Relaxed structures: Pt5Rh3

One point defect at a time was put into strained Pt5Rh3: Pt vacancy (next to 8 Pt and 4 Rh); Rh vacancy (next to 10 Pt and 2 Rh). The perfect cell has 32 atoms. Its lattice was held, and the atoms relaxed.

Pt5Rh3 (I4/mmm), under -0.5% of biaxial strain in the (001) plane, relaxed in PBEsol:
{"group": "I4/mmm", "cell": {"a": 5.445, "c": 7.768}, "sites": [["Pt", "2b", 0, 0, 0.5], ["Pt", "8f", 0.25, 0.25, 0.25], ["Rh", "2a", 0, 0, 0], ["Rh", "4c", 0, 0.5, 0]]}

A neutral Pt vacancy (next to 8 Pt and 4 Rh) in Pt5Rh3 (I4/mmm), under -0.5% of biaxial strain in the (001) plane, 32-atom cell, relaxed in PBEsol:
{"group": "I4/mmm", "cell": {"a": 7.7, "c": 15.537}, "sites": [["Pt", "2b", 0, 0, 0.5], ["Pt", "4d", 0, 0.5, 0.25], ["Pt", "16n", 0, 0.2438, 0.1214], ["Pt", "16n", 0, 0.2522, 0.375], ["Rh", "4c", 0, 0.5, 0], ["Rh", "4e", 0, 0, 0.2496], ["Rh", "8f", 0.25, 0.25, 0.25], ["Rh", "8h", 0.2471, 0.2471, 0]]}

A neutral Rh vacancy (next to 10 Pt and 2 Rh) in Pt5Rh3 (I4/mmm), under -0.5% of biaxial strain in the (001) plane, 32-atom cell, relaxed in PBEsol:
{"group": "Fmmm", "cell": {"a": 10.889, "b": 10.889, "c": 15.537}, "sites": [["Pt", "8c", 0, 0.25, 0.25], ["Pt", "8g", 0.246, 0, 0], ["Pt", "32p", 0.1224, 0.1232, 0.1226], ["Pt", "32p", 0.1264, 0.1256, 0.3749], ["Rh", "4b", 0, 0, 0.5], ["Rh", "8d", 0.25, 0, 0.25], ["Rh", "8e", 0.25, 0.25, 0], ["Rh", "8f", 0.25, 0.25, 0.25], ["Rh", "8h", 0, 0.2491, 0.5], ["Rh", "8i", 0, 0, 0.2494]]}
